Hg7S2Se5 (R3m)

This crystal was derived from Zn7S2Se5 (R3m; itself made from ZnSe by substitution) by replacing Zn by Hg.

Method
The geometry is from PBE (VASP, 450 eV cutoff) under symmetry constraints. Values from the machine-learned potential MACE-MPA-0 follow a separate relaxation.

Computing times, on virtual CPUs of a shared server
Method | k-points | One run
PBE (VASP) | 6×6×6 | 1.9 min on 6 CPUs
r2SCAN+D4 (VASP) | 6×6×6 | 19 min on 12 CPUs
MACE-MPA-0 | n/a | 1 s on 1 CPU
One run is the wall time to compute the 14-atom cell from scratch, at fixed geometry with those k-points, plus any analysis of its bands, orbitals and charges, which differs between methods.

The formation energy's elemental references include the S8 molecule.

Structure
The crystal is trigonal (R3m). Its primitive cell in extended XYZ format, in Å:
14
Lattice="0 -2.1899 -3.7931 0 -4.3799 0 -25.0458 2.1899 1.2644" pbc="T T T"
S -9.763 -2.19 -1.264
S -6.375 -4.38 -2.529
Hg -0.124 0 0
Hg -21.513 0 0
Hg -17.855 -2.19 -1.264
Hg -14.198 -4.38 -2.529
Hg -10.535 0 0
Hg -7.154 -2.19 -1.264
Hg -3.779 -4.38 -2.529
Se -24.216 0 0
Se -20.561 -2.19 -1.264
Se -16.906 -4.38 -2.529
Se -13.255 0 0
Se -2.826 0 0

Stability
At 0 K, MACE-MPA-0 finds no imaginary vibration in a supercell of 56 atoms.

Properties
Property | PBE | MACE-MPA-0
Formation energy (eV/atom) | −0.174 | −0.189
Volume per atom (Å³) | 29.72 | 29.92
Bulk modulus (GPa) | n/a | 41

It has no band gap in PBE. The force field Stillinger-Weber disagrees on the volume per atom, giving 27.23 Å³.